Relaxed structures: TiFe4Au

One point defect at a time was put into TiFe4Au: Ti vacancy; Au vacancy; Ti-on-Au antisite. The perfect cell has 24 atoms. Its lattice was held, and the atoms relaxed.

TiFe4Au (F-43m), spin-polarized, relaxed in PBEsol (VASP) (doubtful):
{"group": "F-43m", "cell": {"a": 6.671}, "sites": [["Au", "4d", 0.25, 0.25, 0.75], ["Fe", "16e", 0.125, 0.125, 0.375], ["Ti", "4a", 0, 0, 0]]}

A neutral Ti vacancy in TiFe4Au (F-43m), 24-atom cell, spin-polarized, relaxed in PBEsol (VASP) (doubtful):
{"group": "P-43m", "cell": {"a": 6.671}, "sites": [["Au", "4e", 0.2464, 0.2464, 0.7536], ["Fe", "4e", 0.3747, 0.3747, 0.3747], ["Fe", "12i", 0.1255, 0.1255, 0.3749], ["Ti", "3c", 0, 0.5, 0.5]]}

A neutral Au vacancy in TiFe4Au (F-43m), 24-atom cell, spin-polarized, relaxed in PBEsol (VASP) (doubtful):
{"group": "P-43m", "cell": {"a": 6.671}, "sites": [["Au", "3c", 0, 0.5, 0.5], ["Fe", "4e", 0.375, 0.375, 0.625], ["Fe", "12i", 0.1236, 0.1236, 0.6281], ["Ti", "4e", 0.2442, 0.2442, 0.2442]]}

A neutral Ti-on-Au antisite in TiFe4Au (F-43m), 24-atom cell, spin-polarized, relaxed in PBEsol (VASP) (doubtful):
{"group": "P-43m", "cell": {"a": 6.671}, "sites": [["Au", "3c", 0, 0.5, 0.5], ["Fe", "4e", 0.3747, 0.3747, 0.6253], ["Fe", "12i", 0.1229, 0.1229, 0.6289], ["Ti", "1a", 0, 0, 0], ["Ti", "4e", 0.2533, 0.2533, 0.2533]]}
